Relaxed structures: PbSe

In PbSe, one Se atom in 16 was replaced by P or As. All runs used one cell of 32 atoms, in which the atoms and the lattice relaxed.

P substituting for Se in PbSe (Fm-3m), 1 in 16, relaxed in PBEsol (Quantum ESPRESSO):
{"group": "Im-3m", "cell": {"a": 12.143}, "sites": [["P", "2a", 0, 0, 0], ["Pb", "8c", 0.25, 0.25, 0.25], ["Pb", "12d", 0, 0.25, 0.5], ["Pb", "12e", 0, 0, 0.2406], ["Se", "6b", 0, 0, 0.5], ["Se", "24h", 0, 0.2501, 0.2501]]}
